Relaxed structures: ZrCuSn

Films of ZrCuSn with (11-20) faces were cut to different thicknesses. Each has the bulk's composition, and bare surfaces. The in-plane lattice was held at the bulk's, and all atoms relaxed.

ZrCuSn (P63mc), relaxed in PBEsol:
{"group": "P6_3mc", "cell": {"a": 4.418, "c": 6.48}, "sites": [["Cu", "2b", "1/3", "2/3", 0.1952], ["Sn", "2b", "1/3", "2/3", 0.7573], ["Zr", "2a", 0, 0, 0.4992]]}

ZrCuSn (P63mc), relaxed in r2SCAN+D3(BJ)-ATM:
{"group": "P6_3mc", "cell": {"a": 4.434, "c": 6.534}, "sites": [["Cu", "2b", "1/3", "2/3", 0.1918], ["Sn", "2b", "1/3", "2/3", 0.7587], ["Zr", "2a", 0, 0, 0.0011]]}

The (11-20) surface of ZrCuSn (P63mc), 4.4 Å film, relaxed in r2SCAN:
12
Lattice="6.5704 0 0 0 7.7061 0 0 0 15.2091" pbc="T T F"
Sn 1.749 1.531 6.154
Sn 5.034 6.175 6.154
Cu 5.033 1.386 6.455
Cu 1.747 6.32 6.455
Zr 0.106 3.853 7.076
Zr 3.392 3.853 7.076
Zr 0.106 0 8.133
Zr 3.392 0 8.133
Cu 1.747 2.467 8.754
Cu 5.033 5.239 8.754
Sn 5.034 2.322 9.055
Sn 1.749 5.385 9.055

The (11-20) surface of ZrCuSn (P63mc), 4.4 Å film, relaxed in PBEsol:
12
Lattice="6.4796 0 0 0 7.6521 0 0 0 15.2091" pbc="T T F"
Sn 1.724 1.488 6.16
Sn 4.964 6.164 6.16
Cu 4.965 1.385 6.47
Cu 1.725 6.267 6.47
Zr 0.104 3.826 7.043
Zr 3.344 3.826 7.043
Zr 0.104 0 8.166
Zr 3.344 0 8.166
Cu 1.725 2.441 8.739
Cu 4.965 5.211 8.739
Sn 4.964 2.338 9.049
Sn 1.724 5.314 9.049

The (11-20) surface of ZrCuSn (P63mc), 4.4 Å film, relaxed in r2SCAN+D3(BJ)-ATM:
12
Lattice="6.5346 0 0 0 7.6793 0 0 0 15.2091" pbc="T T F"
Sn 1.739 1.517 6.148
Sn 5.006 6.162 6.148
Cu 5.007 1.384 6.454
Cu 1.739 6.295 6.454
Zr 0.105 3.84 7.067
Zr 3.373 3.84 7.067
Zr 0.105 0 8.142
Zr 3.373 0 8.142
Cu 1.739 2.455 8.755
Cu 5.007 5.224 8.755
Sn 5.006 2.323 9.061
Sn 1.739 5.357 9.061

The (11-20) surface of ZrCuSn (P63mc), 6.6 Å film, relaxed in r2SCAN:
18
Lattice="6.5704 0 0 0 7.7061 0 0 0 17.4181" pbc="T T F"
Sn 1.573 1.353 6.31
Sn 4.858 6.353 6.31
Cu 5.42 1.224 6.54
Cu 2.135 6.482 6.54
Zr 6.519 3.826 6.635
Zr 3.234 3.88 6.635
Zr 0.013 0.046 8.709
Cu 1.958 2.496 8.709
Sn 4.81 2.56 8.709
Sn 1.524 5.146 8.709
Cu 5.244 5.21 8.709
Zr 3.298 7.66 8.709
Zr 6.519 3.826 10.783
Zr 3.234 3.88 10.783
Cu 5.42 1.224 10.878
Cu 2.135 6.482 10.878
Sn 1.573 1.353 11.108
Sn 4.858 6.353 11.108

The (11-20) surface of ZrCuSn (P63mc), 6.6 Å film, relaxed in PBEsol:
18
Lattice="6.4796 0 0 0 7.6521 0 0 0 17.4181" pbc="T T F"
Sn 1.564 1.333 6.322
Sn 4.804 6.319 6.322
Cu 5.315 1.231 6.547
Cu 2.076 6.421 6.547
Zr 3.205 3.849 6.642
Zr 6.445 3.803 6.642
Zr 0.024 0.044 8.709
Cu 1.91 2.476 8.709
Sn 4.757 2.546 8.709
Sn 1.517 5.106 8.709
Cu 5.15 5.176 8.709
Zr 3.263 7.608 8.709
Zr 3.205 3.849 10.776
Zr 6.445 3.803 10.776
Cu 5.315 1.231 10.871
Cu 2.076 6.421 10.871
Sn 1.564 1.333 11.096
Sn 4.804 6.319 11.096

The (11-20) surface of ZrCuSn (P63mc), 6.6 Å film, relaxed in r2SCAN+D3(BJ)-ATM:
18
Lattice="6.5346 0 0 0 7.6793 0 0 0 17.4181" pbc="T T F"
Sn 1.567 1.343 6.311
Sn 4.834 6.336 6.311
Cu 5.381 1.226 6.541
Cu 2.113 6.453 6.541
Zr 6.489 3.816 6.631
Zr 3.222 3.863 6.631
Zr 0.017 0.046 8.709
Cu 1.944 2.486 8.709
Sn 4.788 2.554 8.709
Sn 1.521 5.125 8.709
Cu 5.211 5.194 8.709
Zr 3.284 7.633 8.709
Zr 6.489 3.816 10.787
Zr 3.222 3.863 10.787
Cu 5.381 1.226 10.877
Cu 2.113 6.453 10.877
Sn 1.567 1.343 11.107
Sn 4.834 6.336 11.107

The (11-20) surface of ZrCuSn (P63mc), 8.8 Å film, relaxed in r2SCAN:
24
Lattice="6.5704 0 0 0 7.7061 0 0 0 19.6272" pbc="T T F"
Sn 1.581 1.374 6.28
Sn 4.866 6.332 6.28
Cu 5.351 1.305 6.507
Cu 2.066 6.401 6.507
Zr 6.548 3.847 6.637
Zr 3.263 3.859 6.637
Zr 6.554 0.008 8.539
Zr 3.269 7.698 8.539
Cu 2.044 2.553 8.674
Cu 5.33 5.154 8.674
Sn 4.839 2.584 8.786
Sn 1.554 5.122 8.786
Sn 1.554 1.269 10.841
Sn 4.839 6.437 10.841
Cu 5.33 1.3 10.953
Cu 2.044 6.406 10.953
Zr 3.269 3.845 11.088
Zr 6.554 3.861 11.088
Zr 3.263 0.006 12.99
Zr 6.548 7.7 12.99
Cu 2.066 2.548 13.12
Cu 5.351 5.158 13.12
Sn 4.866 2.479 13.348
Sn 1.581 5.227 13.348

The (11-20) surface of ZrCuSn (P63mc), 8.8 Å film, relaxed in PBEsol:
24
Lattice="6.4796 0 0 0 7.6521 0 0 0 19.6272" pbc="T T F"
Sn 1.572 1.354 6.292
Sn 4.812 6.299 6.292
Cu 5.246 1.301 6.53
Cu 2.006 6.351 6.53
Zr 3.236 3.833 6.659
Zr 6.475 3.819 6.659
Zr -0.001 0.01 8.552
Zr 3.239 7.642 8.552
Cu 1.986 2.531 8.671
Cu 5.226 5.121 8.671
Sn 4.787 2.566 8.798
Sn 1.548 5.086 8.798
Sn 1.548 1.26 10.83
Sn 4.787 6.392 10.83
Cu 5.226 1.295 10.956
Cu 1.986 6.357 10.956
Zr -0.001 3.836 11.075
Zr 3.239 3.816 11.075
Zr 3.236 0.007 12.968
Zr 6.475 7.645 12.968
Cu 2.006 2.525 13.097
Cu 5.246 5.127 13.097
Sn 4.812 2.473 13.335
Sn 1.572 5.18 13.335

The (11-20) surface of ZrCuSn (P63mc), 8.8 Å film, relaxed in r2SCAN+D3(BJ)-ATM:
24
Lattice="6.5346 0 0 0 7.6793 0 0 0 19.6272" pbc="T T F"
Sn 1.576 1.363 6.281
Sn 4.843 6.316 6.281
Cu 5.312 1.303 6.514
Cu 2.045 6.376 6.514
Zr 3.251 3.845 6.64
Zr 6.519 3.834 6.64
Zr 6.523 0.01 8.545
Zr 3.256 7.67 8.545
Cu 2.025 2.542 8.674
Cu 5.292 5.137 8.674
Sn 4.817 2.576 8.79
Sn 1.55 5.104 8.79
Sn 1.55 1.264 10.837
Sn 4.817 6.415 10.837
Cu 5.292 1.298 10.953
Cu 2.025 6.382 10.953
Zr 3.256 3.83 11.083
Zr 6.523 3.849 11.083
Zr 3.251 0.005 12.987
Zr 6.519 7.674 12.987
Cu 2.045 2.537 13.113
Cu 5.312 5.143 13.113
Sn 4.843 2.476 13.346
Sn 1.576 5.203 13.346
